Relaxed structures: Mg4STe3

In Mg4STe3, one Mg atom in 16 (site 3 of 3) was replaced by Ga, Sb or Au. All runs used one cell of 32 atoms, in which the atoms and the lattice relaxed.

Ga substituting for Mg (site 3 of 3) in Mg4STe3 (Pmn21), 1 in 16, spin-polarized, relaxed in HSE06:
32
Lattice="-0.0031 -7.6765 7.1695 0.0099 7.6868 7.1806 -8.9065 -0.0024 7.1708" pbc="T T T"
Te -0.004 -1.22 2.786
Mg -0.016 1.33 3.915
Te -2.218 -2.539 6.367
Te -4.467 1.224 6.371
S -0.059 1.293 6.37
Mg -2.026 -5.205 7.165
Mg -0.016 -1.031 7.17
Mg -2.072 2.468 7.16
Mg -0.003 6.67 7.176
Mg -4.44 -1.321 7.5
Te -2.249 -5.138 9.952
S -4.45 -1.309 9.967
Te 0.004 -1.215 9.969
Te -6.669 2.528 9.971
Te -2.238 2.54 9.956
S -4.447 6.361 9.97
Mg -4.449 -6.656 10.746
Mg -6.508 -2.453 10.749
Mg -6.501 5.207 10.75
Mg -2.397 -2.462 10.755
Mg -4.446 1.037 10.754
Mg -2.39 5.214 10.755
Mg 0.003 1.341 11.076
S -8.891 -6.355 13.537
Te -6.698 -2.523 13.543
Te -2.203 -2.527 13.545
Te -4.389 1.207 13.552
Te -6.679 5.183 13.551
Mg -6.852 -5.201 14.341
Ga -6.806 2.482 14.327
Mg -4.448 -1.344 14.672
Te -6.65 2.55 17.13

Ga substituting for Mg (site 3 of 3) in Mg4STe3 (Pmn21), 1 in 16, spin-polarized, relaxed in PBEsol:
32
Lattice="-0.003 -7.6487 7.1338 0.0026 7.6553 7.1408 -8.8839 0 7.1375" pbc="T T T"
Te -0.005 -1.216 2.778
Mg -0.011 1.329 3.9
Te -2.211 -2.524 6.337
Te -4.455 1.219 6.337
S -0.029 1.31 6.354
Mg -2.024 -5.185 7.125
Mg -0.014 -1.02 7.132
Mg -2.066 2.46 7.119
Mg -0.009 6.646 7.136
Mg -4.435 -1.32 7.461
Te -2.244 -5.123 9.906
S -4.444 -1.309 9.919
Te 0 -1.219 9.92
Te -6.652 2.517 9.919
Te -2.24 2.525 9.906
S -4.443 6.332 9.921
Mg -4.441 -6.634 10.686
Mg -2.396 -2.455 10.696
Mg -6.495 -2.448 10.687
Mg -4.44 1.029 10.701
Mg -6.491 5.184 10.696
Mg -2.39 5.191 10.695
Mg -0.003 1.331 11.017
S -8.87 -6.327 13.473
Te -6.688 -2.513 13.472
Te -2.205 -2.516 13.477
Te -4.404 1.213 13.491
Te -6.678 5.145 13.488
Mg -6.833 -5.182 14.263
Ga -6.795 2.471 14.253
Mg -4.446 -1.339 14.597
Te -6.643 2.533 17.029

Ga substituting for Mg (site 3 of 3) in Mg4STe3 (Pmn21), 1 in 16, spin-polarized, relaxed in r2SCAN:
32
Lattice="-0.0028 -7.6748 7.1787 0.0086 7.6854 7.1901 -8.9058 -0.0013 7.1807" pbc="T T T"
Te -0.004 -1.217 2.788
Mg -0.015 1.332 3.923
Te -2.216 -2.537 6.374
Te -4.47 1.222 6.376
S -0.064 1.293 6.379
Mg -2.026 -5.203 7.176
Mg -0.013 -1.03 7.183
Mg -2.075 2.468 7.172
Mg -0.003 6.667 7.187
Mg -4.439 -1.323 7.511
Te -2.247 -5.135 9.964
S -4.449 -1.307 9.979
Te -6.669 2.529 9.985
Te -2.239 2.54 9.968
S -4.447 6.361 9.983
Mg -4.448 -6.653 10.758
Mg -6.508 -2.45 10.761
Mg -2.396 -2.46 10.77
Mg -4.446 1.039 10.773
Mg -6.501 5.206 10.769
Mg -2.389 5.214 10.771
Mg 0.004 1.343 11.089
S -8.89 -6.354 13.553
Te -6.697 -2.522 13.557
Te -2.205 -2.526 13.561
Te -4.391 1.209 13.571
Te -6.68 5.176 13.571
Ga -6.81 2.479 14.347
Mg -6.852 -5.2 14.364
Mg -4.45 -1.343 14.692
Te -6.65 2.552 17.144
Te -8.9 -1.215 17.162

Sb substituting for Mg (site 3 of 3) in Mg4STe3 (Pmn21), 1 in 16, spin-polarized, relaxed in HSE06:
32
Lattice="-0.0375 -7.6521 7.2306 0.0775 7.6731 7.253 -8.9756 -0.056 7.2171" pbc="T T T"
Mg -0.049 1.294 3.919
S -0.345 1.151 6.337
Te -2.236 -2.57 6.415
Te -4.514 1.19 6.476
Mg -1.988 -5.182 7.292
Mg -0.068 -1.062 7.291
Mg -2.156 2.459 7.271
Mg 0.064 6.64 7.286
Mg -4.392 -1.33 7.638
Te -8.958 -1.32 10.027
Te -6.736 2.472 10.026
Te -2.322 -5.131 10.052
S -4.478 -1.341 10.093
Te -0.006 -1.199 10.093
Te -2.215 2.528 10.063
S -4.405 6.341 10.068
Mg -4.453 1.035 10.793
Mg -6.495 5.173 10.753
Mg -4.54 -6.64 10.899
Mg -6.538 -2.518 10.905
Mg -2.403 -2.463 10.888
Mg -2.336 5.202 10.859
Te -4.209 1.173 13.61
Te -6.562 5.278 13.591
S -8.968 -6.405 13.666
Te -6.727 -2.477 13.718
Te -2.187 -2.512 13.686
Sb -6.832 2.421 13.952
Mg -6.932 -5.198 14.424
Mg -4.443 -1.344 14.837
Te -6.65 2.513 17.39
Mg -8.904 1.32 18.428

Sb substituting for Mg (site 3 of 3) in Mg4STe3 (Pmn21), 1 in 16, spin-polarized, relaxed in PBEsol:
32
Lattice="-0.0323 -7.6301 7.1973 0.0595 7.638 7.2059 -8.9504 -0.0489 7.185" pbc="T T T"
Mg -0.032 1.298 3.908
S -0.339 1.152 6.328
Te -2.233 -2.556 6.386
Te -4.505 1.186 6.431
Mg -2.166 2.458 7.245
Mg 0.043 6.624 7.243
Mg -1.978 -5.163 7.259
Mg -0.064 -1.072 7.267
Mg -4.386 -1.326 7.603
Te -2.305 -5.122 10.013
Te -8.93 -1.306 9.992
S -4.471 -1.343 10.049
Te -6.714 2.462 9.967
Te -2.221 2.51 10.023
S -4.409 6.308 10.019
Te -0.011 -1.212 10.052
Mg -6.488 5.149 10.706
Mg -4.527 -6.618 10.83
Mg -6.524 -2.523 10.832
Mg -2.404 -2.461 10.833
Mg -4.452 1.022 10.757
Mg -2.343 5.181 10.795
Te -6.578 5.271 13.525
S -8.938 -6.37 13.596
Te -6.716 -2.472 13.635
Te -2.188 -2.51 13.62
Te -4.208 1.151 13.555
Sb -6.854 2.399 13.847
Mg -6.907 -5.177 14.344
Mg -4.441 -1.354 14.764
Te -6.647 2.488 17.216
Mg -8.881 1.317 18.324

Sb substituting for Mg (site 3 of 3) in Mg4STe3 (Pmn21), 1 in 16, spin-polarized, relaxed in r2SCAN:
32
Lattice="-0.0321 -7.6569 7.2452 0.0737 7.6765 7.2663 -8.9683 -0.0514 7.23" pbc="T T T"
Mg -0.041 1.3 3.923
S -0.359 1.14 6.343
Te -2.234 -2.573 6.427
Te -4.512 1.191 6.484
Mg -1.991 -5.186 7.306
Mg -0.063 -1.07 7.311
Mg -2.158 2.462 7.29
Mg 0.058 6.649 7.301
Mg -4.391 -1.33 7.651
Te -8.948 -1.311 10.044
Te -6.723 2.481 10.038
Te -2.31 -5.131 10.069
S -4.469 -1.337 10.109
Te -0.001 -1.198 10.112
Te -2.211 2.533 10.082
S -4.401 6.345 10.088
Mg -4.446 1.038 10.82
Mg -6.491 5.181 10.782
Mg -4.525 -6.641 10.919
Mg -6.53 -2.513 10.921
Mg -2.397 -2.463 10.909
Mg -2.333 5.207 10.885
Te -4.208 1.161 13.638
Te -6.569 5.289 13.619
S -8.96 -6.4 13.69
Te -6.717 -2.474 13.736
Te -2.179 -2.519 13.71
Sb -6.851 2.414 13.978
Mg -6.923 -5.195 14.452
Mg -4.434 -1.351 14.869
Te -6.638 2.519 17.423
Mg -8.894 1.327 18.463

Au substituting for Mg (site 3 of 3) in Mg4STe3 (Pmn21), 1 in 16, spin-polarized, relaxed in HSE06:
32
Lattice="0.0576 -7.6981 7.0987 0.0065 7.7286 7.1311 -8.8514 0.0448 7.0753" pbc="T T T"
Te -0.002 -1.185 2.761
S 0.044 -6.362 6.254
Te -2.189 -2.526 6.324
Te -4.457 1.265 6.258
S -0.029 1.303 6.346
Mg -2.001 -5.206 7.068
Mg -2.033 2.487 7.079
Mg -0.04 6.728 7.102
Mg -4.412 -1.276 7.407
Te -2.122 -5.113 9.854
S -4.363 -1.234 9.873
Te -6.589 2.591 9.871
Te -2.203 2.572 9.884
S -4.428 6.386 9.905
Mg -4.299 -6.676 10.568
Mg -6.44 -2.367 10.557
Mg -2.331 -2.435 10.64
Mg -4.41 1.087 10.724
Mg -6.468 5.243 10.737
Mg -2.362 5.251 10.672
Mg -8.83 1.399 10.996
Te -6.643 -2.539 13.343
Te -2.158 -2.521 13.423
Te -4.403 1.213 13.545
Te -6.678 5.224 13.54
Au -6.721 2.549 14.139
Mg -6.776 -5.194 14.188
Mg -8.812 -0.971 14.162
Mg -4.419 -1.379 14.538
Te -6.471 2.652 16.875
Te -8.758 -1.167 16.965
Mg -8.783 1.413 17.983

Au substituting for Mg (site 3 of 3) in Mg4STe3 (Pmn21), 1 in 16, spin-polarized, relaxed in PBEsol:
32
Lattice="0.0716 -7.6641 7.0547 0.0036 7.707 7.1005 -8.813 0.0607 7.0312" pbc="T T T"
Te 0.01 -1.173 2.74
S 0.048 -6.33 6.214
Te -4.446 1.267 6.215
Te -2.168 -2.505 6.29
S -0.034 1.305 6.315
Mg -1.996 -5.183 7.015
Mg -2.04 2.492 7.043
Mg -0.028 6.709 7.055
Mg -4.393 -1.267 7.364
Te -2.086 -5.077 9.796
S -4.327 -1.208 9.82
Te -6.539 2.605 9.808
Te -2.181 2.574 9.84
S -4.407 6.375 9.86
Mg -4.265 -6.634 10.487
Mg -6.401 -2.346 10.478
Mg -2.305 -2.409 10.573
Mg -2.344 5.247 10.614
Mg -4.383 1.096 10.682
Mg -6.436 5.236 10.698
Mg -8.772 1.421 10.919
Te -6.603 -2.509 13.257
Te -2.138 -2.492 13.351
Te -4.42 1.252 13.489
Te -6.65 5.177 13.493
Mg -6.74 -5.154 14.096
Mg -8.754 -0.952 14.087
Au -6.782 2.506 14.084
Mg -4.393 -1.346 14.456
Te -6.416 2.674 16.778
Te -8.694 -1.134 16.88
Mg -8.707 1.452 17.878

Au substituting for Mg (site 3 of 3) in Mg4STe3 (Pmn21), 1 in 16, spin-polarized, relaxed in r2SCAN:
32
Lattice="0.0555 -7.695 7.1126 0.0027 7.7268 7.1466 -8.8531 0.0464 7.0935" pbc="T T T"
Te -0.001 -1.184 2.765
S 0.041 -6.36 6.268
Te -2.19 -2.524 6.334
Te -4.463 1.262 6.274
S -0.038 1.302 6.357
Mg -2.003 -5.203 7.086
Mg -2.039 2.489 7.098
Mg -0.04 6.724 7.121
Mg -4.413 -1.281 7.426
Te -2.127 -5.11 9.873
S -4.366 -1.235 9.893
Te -6.593 2.593 9.895
Te -2.204 2.573 9.903
S -4.431 6.389 9.924
Mg -4.309 -6.668 10.595
Mg -6.442 -2.369 10.587
Mg -2.332 -2.433 10.664
Mg -4.412 1.087 10.743
Mg -2.366 5.252 10.697
Mg -6.472 5.245 10.758
Mg -8.834 1.401 11.021
Te -6.646 -2.535 13.375
Te -2.162 -2.517 13.449
Te -4.405 1.216 13.561
Te -6.68 5.22 13.562
Mg -6.781 -5.19 14.224
Mg -8.814 -0.969 14.2
Au -6.734 2.537 14.181
Mg -4.422 -1.371 14.569
Te -6.482 2.655 16.915
Te -8.763 -1.159 17.002
Mg -8.784 1.42 18.029
